Relaxed structures: TlAlF4

In TlAlF4, every F atom was replaced by H or Cl. Each began in the structure of TlAlF4, and the atoms and the lattice relaxed within its symmetry.

TlAlF4 (I4/mcm), relaxed in PBE (GPAW):
{"group": "I4/mcm", "cell": {"a": 5.202, "c": 13.001}, "sites": [["Al", "4c", 0, 0, 0], ["F", "8f", 0, 0, 0.1386], ["F", "8h", 0.2114, 0.2886, 0.5], ["Tl", "4b", 0, 0.5, 0.25]]}

TlAlF4 (I4/mcm), relaxed in r2SCAN (VASP):
{"group": "I4/mcm", "cell": {"a": 5.084, "c": 12.703}, "sites": [["Al", "4c", 0, 0, 0], ["F", "8f", 0, 0, 0.1397], ["F", "8h", 0.2048, 0.2952, 0.5], ["Tl", "4b", 0, 0.5, 0.25]]}

TlAlF4 (I4/mcm), relaxed in PBEsol (SIESTA):
{"group": "I4/mcm", "cell": {"a": 5.104, "c": 12.64}, "sites": [["Al", "4c", 0, 0, 0], ["F", "8f", 0, 0, 0.1421], ["F", "8h", 0.1984, 0.3016, 0.5], ["Tl", "4b", 0, 0.5, 0.25]]}

TlAlH4 (I4/mcm), unstable to distortion according to a learned potential, relaxed in r2SCAN (VASP):
{"group": "I4/mcm", "cell": {"a": 4.855, "c": 11.967}, "sites": [["Al", "4c", 0, 0, 0], ["H", "8f", 0, 0, 0.1421], ["H", "8h", 0.1993, 0.3006, 0.5], ["Tl", "4b", 0, 0.5, 0.25]]}

TlAlH4 (I4/mcm), unstable to distortion according to a learned potential, relaxed in PBEsol (SIESTA):
{"group": "I4/mcm", "cell": {"a": 4.84, "c": 11.822}, "sites": [["Al", "4c", 0, 0, 0], ["H", "8f", 0, 0, 0.1469], ["H", "8h", 0.1781, 0.3219, 0.5], ["Tl", "4b", 0, 0.5, 0.25]]}

TlAlCl4 (I4/mcm), unstable to distortion according to a learned potential, relaxed in PBE (GPAW):
{"group": "I4/mcm", "cell": {"a": 6.455, "c": 15.533}, "sites": [["Al", "4c", 0, 0, 0], ["Cl", "8f", 0, 0, 0.1475], ["Cl", "8h", 0.1773, 0.3227, 0.5], ["Tl", "4b", 0, 0.5, 0.25]]}

TlAlCl4 (I4/mcm), unstable to distortion according to a learned potential, relaxed in r2SCAN (VASP):
{"group": "I4/mcm", "cell": {"a": 6.364, "c": 15.339}, "sites": [["Al", "4c", 0, 0, 0], ["Cl", "8f", 0, 0, 0.148], ["Cl", "8h", 0.1768, 0.3232, 0.5], ["Tl", "4b", 0, 0.5, 0.25]]}

TlAlCl4 (I4/mcm), unstable to distortion according to a learned potential, relaxed in PBEsol (SIESTA):
{"group": "I4/mcm", "cell": {"a": 6.333, "c": 15.221}, "sites": [["Al", "4c", 0, 0, 0], ["Cl", "8f", 0, 0, 0.1506], ["Cl", "8h", 0.1722, 0.3278, 0.5], ["Tl", "4b", 0, 0.5, 0.25]]}
